Relaxed structures: InAs

In InAs, one In atom in 18 was replaced by Mn, Fe or Sn. All runs used one cell of 36 atoms, in which the atoms and the lattice relaxed.

Mn substituting for In in InAs (P3m1), 1 in 18, spin-polarized, relaxed in PBEsol:
{"group": "R3m", "cell": {"a": 12.814, "c": 21.126}, "sites": [["As", "3a", 0, 0, 0.0604], ["As", "3a", 0, 0, 0.4024], ["As", "3a", 0, 0, 0.7361], ["As", "9b", 0.1034, 0.2068, 0.9052], ["As", "9b", 0.1108, 0.5554, 0.2357], ["As", "9b", 0.1111, 0.2222, 0.2355], ["As", "18c", 0.0008, 0.3335, 0.7362], ["In", "3a", 0, 0, 0.2778], ["In", "3a", 0, 0, 0.6117], ["In", "9b", 0.1092, 0.2183, 0.1104], ["In", "9b", 0.1108, 0.2216, 0.7798], ["In", "9b", 0.1111, 0.2221, 0.4444], ["In", "18c", 0.0004, 0.3307, 0.9445], ["Mn", "3a", 0, 0, 0.9448]]}

Fe substituting for In in InAs (P3m1), 1 in 18, spin-polarized, relaxed in PBEsol:
{"group": "R3m", "cell": {"a": 12.82, "c": 21.072}, "sites": [["As", "3a", 0, 0, 0.0584], ["As", "3a", 0, 0, 0.4021], ["As", "3a", 0, 0, 0.7364], ["As", "9b", 0.102, 0.204, 0.9066], ["As", "9b", 0.111, 0.5555, 0.2357], ["As", "9b", 0.1111, 0.2221, 0.2351], ["As", "18c", 0.0003, 0.3344, 0.403], ["Fe", "3a", 0, 0, 0.9449], ["In", "3a", 0, 0, 0.2774], ["In", "3a", 0, 0, 0.6118], ["In", "9b", 0.1094, 0.2188, 0.1096], ["In", "9b", 0.1105, 0.2209, 0.7807], ["In", "9b", 0.1109, 0.2219, 0.4443], ["In", "18c", 0.0008, 0.3307, 0.9442]]}

Sn substituting for In in InAs (P3m1), 1 in 18, relaxed in PBEsol:
{"group": "R3m", "cell": {"a": 12.963, "c": 21.075}, "sites": [["As", "3a", 0, 0, 0.0698], ["As", "3a", 0, 0, 0.4029], ["As", "3a", 0, 0, 0.7362], ["As", "9b", 0.108, 0.554, 0.9035], ["As", "9b", 0.1108, 0.2216, 0.5695], ["As", "9b", 0.1109, 0.2218, 0.9028], ["As", "18c", 0.0007, 0.3336, 0.7366], ["In", "3a", 0, 0, 0.611], ["In", "3a", 0, 0, 0.944], ["In", "9b", 0.1092, 0.5546, 0.1105], ["In", "9b", 0.1108, 0.2217, 0.7773], ["In", "9b", 0.1109, 0.2218, 0.1106], ["In", "18c", 0.0025, 0.3351, 0.6113], ["Sn", "3a", 0, 0, 0.2762]]}
